Computed properties of Ag2Al2Se2TeS (P1)

This crystal was built from AgAlSeTe (Cc) by replacing 50% of the Te by S in an ordered pattern.

Method
r2SCAN: meta-GGA DFT (our DFT code), gave the structure
HSE06: hybrid DFT (our DFT code), at the r2SCAN geometry
PBEsol: plane-wave DFT (our DFT code), relaxed for itself

Computing times, on virtual CPUs of a shared AMD EPYC server
Method | k-points | One run
r2SCAN (our DFT code) | 5×5×4 | 1.8 min on 1 CPU
PBEsol (our DFT code) | 5×5×4 | 72 s on 1 CPU
mBEEF (VASP) | 5×5×4 | not given
LAK (VASP) | 5×5×4 | not given
HSE06 (our DFT code) | 3×3×3 | 70 s on 1 CPU
DD-r2SCANH (our DFT code) | 3×3×3 | 1.7 min on 1 CPU
One run is the wall time to compute the 8-atom cell from scratch, at fixed geometry with those k-points, plus any analysis of its bands, orbitals and charges, which differs between methods. One run of DD-r2SCANH (our DFT code) leaves out the run for its permittivity.

Spin-orbit coupling is left out of the properties listed below, though the crystal holds Te. The formation energy's elemental references include the S8 molecule.

Properties
Property | Method and value
Band gap (eV) | r2SCAN gives 1.83, HSE06 gives 2.32, PBEsol gives 1.19
Formation energy (eV/atom) | r2SCAN gives −0.697, PBEsol gives −0.536
Volume per atom (Å³) | r2SCAN gives 25.07, PBEsol gives 24.37
Mean static permittivity | r2SCAN gives 8.8
Bulk modulus (GPa) | PBEsol gives 44

Stability
At 0 K, r2SCAN finds no imaginary vibration at the zone centre, though PBEsol finds a vibration that is very soft or unstable. Its r2SCAN energy of mixing from AgAlSeTe and AgAlSeS in the Cc structure is +10 meV/atom.

Structure
The crystal is triclinic (P1). Its primitive cell in JSON:
{"lattice_angstrom": [[4.1927, -4.1877, -0.0683], [4.3502, 4.3451, 0.0297], [-4.161, -0.0101, 5.5242]], "species": ["Al", "Al", "Se", "Se", "Ag", "Ag", "S", "Te"], "fractional": [[0.657, 0.3979, 0.512], [0.3868, 0.615, 0.9879], [0.7326, 0.4976, 0.2417], [0.5132, 0.721, 0.747], [0.8817, 0.1322, 0.9661], [0.1085, 0.8989, 0.5308], [0.0174, 0.3167, 0.7514], [0.2885, 0.0063, 0.2595]]}